Relaxed structures: SrBi4O6Br2

In SrBi4O6Br2, every Bi atom was replaced by As or Sb. Each began in the structure of SrBi4O6Br2, and the atoms and the lattice relaxed within its symmetry.

SrAs4O6Br2 (I4/mmm), unstable to distortion according to a learned potential, relaxed in rVV10 (our DFT code):
{"group": "I4/mmm", "cell": {"a": 3.686, "c": 31.262}, "sites": [["As", "4e", 0, 0, 0.2855], ["As", "4e", 0, 0, 0.4196], ["Br", "4e", 0, 0, 0.1629], ["O", "4d", 0, 0.5, 0.25], ["O", "8g", 0, 0.5, 0.0553], ["Sr", "2a", 0, 0, 0]]}

SrAs4O6Br2 (I4/mmm), unstable to distortion according to a learned potential, relaxed in BEEF-vdW (VASP):
{"group": "I4/mmm", "cell": {"a": 3.68, "c": 33.375}, "sites": [["As", "4e", 0, 0, 0.2831], ["As", "4e", 0, 0, 0.4242], ["Br", "4e", 0, 0, 0.1683], ["O", "4d", 0, 0.5, 0.25], ["O", "8g", 0, 0.5, 0.0523], ["Sr", "2a", 0, 0, 0]]}

SrAs4O6Br2 (I4/mmm), unstable to distortion according to a learned potential, relaxed in HSE06+D3(BJ) (our DFT code):
{"group": "I4/mmm", "cell": {"a": 3.559, "c": 30.367}, "sites": [["As", "4e", 0, 0, 0.2861], ["As", "4e", 0, 0, 0.4182], ["Br", "4e", 0, 0, 0.1642], ["O", "4d", 0, 0.5, 0.25], ["O", "8g", 0, 0.5, 0.0566], ["Sr", "2a", 0, 0, 0]]}

SrSb4O6Br2 (I4/mmm), relaxed in rVV10 (our DFT code):
{"group": "I4/mmm", "cell": {"a": 3.881, "c": 32.077}, "sites": [["Br", "4e", 0, 0, 0.1619], ["O", "4d", 0, 0.5, 0.25], ["O", "8g", 0, 0.5, 0.0521], ["Sb", "4e", 0, 0, 0.2883], ["Sb", "4e", 0, 0, 0.42], ["Sr", "2a", 0, 0, 0]]}

SrSb4O6Br2 (I4/mmm), relaxed in BEEF-vdW (VASP):
{"group": "I4/mmm", "cell": {"a": 3.864, "c": 34.611}, "sites": [["Br", "4e", 0, 0, 0.1678], ["O", "4d", 0, 0.5, 0.25], ["O", "8g", 0, 0.5, 0.0491], ["Sb", "4e", 0, 0, 0.2853], ["Sb", "4e", 0, 0, 0.4251], ["Sr", "2a", 0, 0, 0]]}

SrSb4O6Br2 (I4/mmm), relaxed in HSE06+D3(BJ) (our DFT code):
{"group": "I4/mmm", "cell": {"a": 3.772, "c": 30.713}, "sites": [["Br", "4e", 0, 0, 0.1621], ["O", "4d", 0, 0.5, 0.25], ["O", "8g", 0, 0.5, 0.054], ["Sb", "4e", 0, 0, 0.2892], ["Sb", "4e", 0, 0, 0.4177], ["Sr", "2a", 0, 0, 0]]}
